Relaxed structures: GeP

In a sheet of GeP, one P atom in 18 (site 1 of 3) was replaced by Si, Se or Te. All runs used one cell of 36 atoms, in which the atoms and the in-plane lattice relaxed.

Si substituting for P (site 1 of 3) in a sheet of GeP, 1 in 18, spin-polarized, relaxed in LDA:
36
Lattice="1.8192 -10.6525 0 9.4561 7.0965 0 0 0 17.9432" pbc="T T F"
P 8.537 -2.164 6.511
P 7.966 1.36 6.539
P 7.335 4.874 6.511
P 5.675 -4.512 7.222
P 2.044 -6.909 7.275
P 1.454 -3.457 7.275
P 5.033 -0.943 7.266
Si 0.827 0.141 7.337
P 4.435 2.559 7.266
Ge 7.929 -4.127 7.619
Ge 7.286 -0.572 7.647
Ge 6.683 2.957 7.647
Ge 10.448 -1.816 7.776
Ge 9.253 5.18 7.776
Ge 9.837 1.68 7.88
Ge 5.593 -6.347 8.673
Ge 4.989 -2.809 8.673
Ge 4.391 0.75 8.749
Ge 3.279 -6.742 9.28
Ge 2.675 -3.204 9.28
Ge 2.095 0.358 9.333
Ge 7.874 -4.137 10.056
Ge 7.268 -0.589 10.087
Ge 6.66 2.967 10.087
Ge 10.429 -1.866 10.251
Ge 9.797 1.673 10.313
Ge 9.219 5.222 10.251
P 3.207 -8.563 10.743
P 6.83 -6.134 10.666
P 2.591 -5.039 10.725
P 6.227 -2.599 10.666
P 2.002 -1.511 10.743
P 5.647 0.964 10.716
P 9.779 -3.812 11.341
P 9.155 -0.283 11.4
P 8.542 3.305 11.4

Se substituting for P (site 1 of 3) in a sheet of GeP, 1 in 18, relaxed in LDA:
36
Lattice="1.8289 -10.7095 0 9.3786 7.1125 0 0 0 17.9432" pbc="T T F"
P 8.509 -2.2 6.485
P 7.935 1.355 6.486
P 7.297 4.899 6.485
P 5.632 -4.549 7.213
P 5.012 -0.977 7.214
P 4.403 2.585 7.214
P 2.049 -6.986 7.264
P 1.443 -3.44 7.264
Se 0.825 0.141 7.334
Ge 7.884 -4.164 7.606
Ge 7.269 -0.579 7.614
Ge 6.665 2.959 7.614
Ge 10.3 -1.776 7.895
Ge 9.775 1.669 7.867
Ge 9.127 5.093 7.895
Ge 5.578 -6.398 8.653
Ge 4.967 -2.823 8.653
Ge 4.391 0.75 8.655
Ge 3.269 -6.779 9.262
Ge 2.663 -3.23 9.262
Ge 2.13 0.364 9.417
Ge 7.824 -4.175 10.054
Ge 7.24 -0.605 10.065
Ge 6.629 2.973 10.065
Ge 10.329 -1.903 10.343
Ge 9.729 1.661 10.319
Ge 9.112 5.223 10.343
P 6.801 -6.189 10.644
P 6.191 -2.614 10.644
P 5.607 0.958 10.647
P 3.184 -8.588 10.735
P 2.604 -5.066 10.705
P 1.982 -1.552 10.735
P 9.673 -3.859 11.425
P 9.086 -0.283 11.45
P 8.477 3.282 11.45

Te substituting for P (site 1 of 3) in a sheet of GeP, 1 in 18, relaxed in LDA:
36
Lattice="1.8345 -10.742 0 9.4179 7.136 0 0 0 17.9432" pbc="T T F"
P 8.545 -2.219 6.512
P 7.936 1.355 6.523
P 7.325 4.93 6.512
Te 0.907 0.155 7.049
P 5.679 -4.558 7.224
P 5.027 -0.963 7.246
P 4.422 2.576 7.246
P 2.041 -6.981 7.266
P 1.444 -3.48 7.266
Ge 7.928 -4.174 7.634
Ge 7.281 -0.587 7.633
Ge 6.673 2.97 7.633
Ge 10.34 -1.75 7.889
Ge 9.804 1.674 7.869
Ge 9.173 5.083 7.889
Ge 5.597 -6.416 8.656
Ge 4.985 -2.832 8.656
Ge 4.409 0.753 8.711
Ge 3.281 -6.795 9.26
Ge 2.674 -3.243 9.26
Ge 2.134 0.364 9.426
Ge 7.853 -4.186 10.073
Ge 7.248 -0.602 10.076
Ge 6.637 2.974 10.076
Ge 10.387 -1.892 10.328
Ge 9.769 1.668 10.31
Ge 9.17 5.232 10.328
P 3.195 -8.585 10.732
P 6.826 -6.208 10.653
P 2.605 -5.083 10.702
P 6.213 -2.62 10.653
P 2 -1.583 10.732
P 5.633 0.962 10.701
P 9.742 -3.864 11.396
P 9.104 -0.276 11.428
P 8.496 3.282 11.428
